Relaxed structures: Cs2HgGeSe4

In Cs2HgGeSe4, every Ge atom was replaced by Si, Sn or Pb. Each began in the structure of Cs2HgGeSe4, and the atoms and the lattice relaxed within its symmetry.

Cs2HgGeSe4 (I-4), relaxed in HSE06 (our DFT code):
{"group": "I-4", "cell": {"a": 7.916, "c": 8.986}, "sites": [["Cs", "2a", 0, 0, 0], ["Cs", "2d", 0, 0.5, 0.75], ["Ge", "2c", 0, 0.5, 0.25], ["Hg", "2b", 0, 0, 0.5], ["Se", "8g", 0.1381, 0.7192, 0.3832]]}

Cs2HgGeSe4 (I-4), relaxed in SOGGA11 (VASP) (doubtful: it relaxed to a cell whose proportions differ from the given one's by over 8%):
{"group": "I-4", "cell": {"a": 8.216, "c": 10.153}, "sites": [["Cs", "2a", 0, 0, 0], ["Cs", "2d", 0, 0.5, 0.75], ["Ge", "2c", 0, 0.5, 0.25], ["Hg", "2b", 0, 0, 0.5], ["Se", "8g", 0.1202, 0.7193, 0.3745]]}

Cs2HgSiSe4 (I-4), relaxed in PBEsol (our DFT code):
{"group": "I-4", "cell": {"a": 7.798, "c": 8.603}, "sites": [["Cs", "2a", 0, 0, 0], ["Cs", "2d", 0, 0.5, 0.75], ["Hg", "2b", 0, 0, 0.5], ["Se", "8g", 0.1389, 0.7164, 0.3789], ["Si", "2c", 0, 0.5, 0.25]]}

Cs2HgSiSe4 (I-4), relaxed in r2SCAN (our DFT code):
{"group": "I-4", "cell": {"a": 7.864, "c": 8.792}, "sites": [["Cs", "2a", 0, 0, 0], ["Cs", "2d", 0, 0.5, 0.75], ["Hg", "2b", 0, 0, 0.5], ["Se", "8g", 0.1351, 0.7146, 0.3781], ["Si", "2c", 0, 0.5, 0.25]]}

Cs2HgSiSe4 (I-4), relaxed in LDA (GPAW):
{"group": "I-4", "cell": {"a": 7.717, "c": 8.374}, "sites": [["Cs", "2a", 0, 0, 0], ["Cs", "2d", 0, 0.5, 0.75], ["Hg", "2b", 0, 0, 0.5], ["Se", "8g", 0.1424, 0.7181, 0.3783], ["Si", "2c", 0, 0.5, 0.25]]}

Cs2HgSnSe4 (I-4), relaxed in PBEsol (our DFT code):
{"group": "I-4", "cell": {"a": 8.026, "c": 8.754}, "sites": [["Cs", "2a", 0, 0, 0], ["Cs", "2d", 0, 0.5, 0.75], ["Hg", "2b", 0, 0, 0.5], ["Se", "8g", 0.1531, 0.7315, 0.392], ["Sn", "2c", 0, 0.5, 0.25]]}

Cs2HgSnSe4 (I-4), relaxed in r2SCAN (our DFT code):
{"group": "I-4", "cell": {"a": 8.1, "c": 8.936}, "sites": [["Cs", "2a", 0, 0, 0], ["Cs", "2d", 0, 0.5, 0.75], ["Hg", "2b", 0, 0, 0.5], ["Se", "8g", 0.1495, 0.7303, 0.3896], ["Sn", "2c", 0, 0.5, 0.25]]}

Cs2HgSnSe4 (I-4), relaxed in LDA (GPAW):
{"group": "I-4", "cell": {"a": 7.936, "c": 8.473}, "sites": [["Cs", "2a", 0, 0, 0], ["Cs", "2d", 0, 0.5, 0.75], ["Hg", "2b", 0, 0, 0.5], ["Se", "8g", 0.1567, 0.7328, 0.391], ["Sn", "2c", 0, 0.5, 0.25]]}

Cs2HgPbSe4 (I-4), relaxed in PBEsol (our DFT code):
{"group": "I-4", "cell": {"a": 8.117, "c": 8.77}, "sites": [["Cs", "2a", 0, 0, 0], ["Cs", "2d", 0, 0.5, 0.75], ["Hg", "2b", 0, 0, 0.5], ["Pb", "2c", 0, 0.5, 0.25], ["Se", "8g", 0.1568, 0.7371, 0.3992]]}

Cs2HgPbSe4 (I-4), relaxed in r2SCAN (our DFT code):
{"group": "I-4", "cell": {"a": 8.198, "c": 8.946}, "sites": [["Cs", "2a", 0, 0, 0], ["Cs", "2d", 0, 0.5, 0.75], ["Hg", "2b", 0, 0, 0.5], ["Pb", "2c", 0, 0.5, 0.25], ["Se", "8g", 0.1535, 0.7364, 0.396]]}

Cs2HgPbSe4 (I-4), relaxed in LDA (GPAW):
{"group": "I-4", "cell": {"a": 8.023, "c": 8.472}, "sites": [["Cs", "2a", 0, 0, 0], ["Cs", "2d", 0, 0.5, 0.75], ["Hg", "2b", 0, 0, 0.5], ["Pb", "2c", 0, 0.5, 0.25], ["Se", "8g", 0.1606, 0.7382, 0.3981]]}

Cs2HgPbSe4 (I-4), relaxed in SOGGA11 (VASP):
{"group": "I-4", "cell": {"a": 8.501, "c": 10.352}, "sites": [["Cs", "2a", 0, 0, 0], ["Cs", "2d", 0, 0.5, 0.75], ["Hg", "2b", 0, 0, 0.5], ["Pb", "2c", 0, 0.5, 0.25], ["Se", "8g", 0.1312, 0.7356, 0.3864]]}

Cs2HgSiSe4 (I-4), held on the lattice of Cs2HgGeSe4, relaxed in HSE06 (our DFT code):
{"group": "I-4", "cell": {"a": 7.916, "c": 8.986}, "sites": [["Cs", "2a", 0, 0, 0], ["Cs", "2d", 0, 0.5, 0.75], ["Hg", "2b", 0, 0, 0.5], ["Se", "8g", 0.131, 0.7133, 0.379], ["Si", "2c", 0, 0.5, 0.25]]}

Cs2HgSiSe4 (I-4), held on the lattice of Cs2HgGeSe4, relaxed in PBEsol (our DFT code):
{"group": "I-4", "cell": {"a": 7.888, "c": 8.617}, "sites": [["Cs", "2a", 0, 0, 0], ["Cs", "2d", 0, 0.5, 0.75], ["Hg", "2b", 0, 0, 0.5], ["Se", "8g", 0.1356, 0.7152, 0.3801], ["Si", "2c", 0, 0.5, 0.25]]}

Cs2HgSiSe4 (I-4), held on the lattice of Cs2HgGeSe4, relaxed in r2SCAN (our DFT code):
{"group": "I-4", "cell": {"a": 7.954, "c": 8.801}, "sites": [["Cs", "2a", 0, 0, 0], ["Cs", "2d", 0, 0.5, 0.75], ["Hg", "2b", 0, 0, 0.5], ["Se", "8g", 0.132, 0.7135, 0.3792], ["Si", "2c", 0, 0.5, 0.25]]}

Cs2HgSiSe4 (I-4), held on the lattice of Cs2HgGeSe4, relaxed in LDA (GPAW):
{"group": "I-4", "cell": {"a": 7.804, "c": 8.371}, "sites": [["Cs", "2a", 0, 0, 0], ["Cs", "2d", 0, 0.5, 0.75], ["Hg", "2b", 0, 0, 0.5], ["Se", "8g", 0.1393, 0.7169, 0.3798], ["Si", "2c", 0, 0.5, 0.25]]}
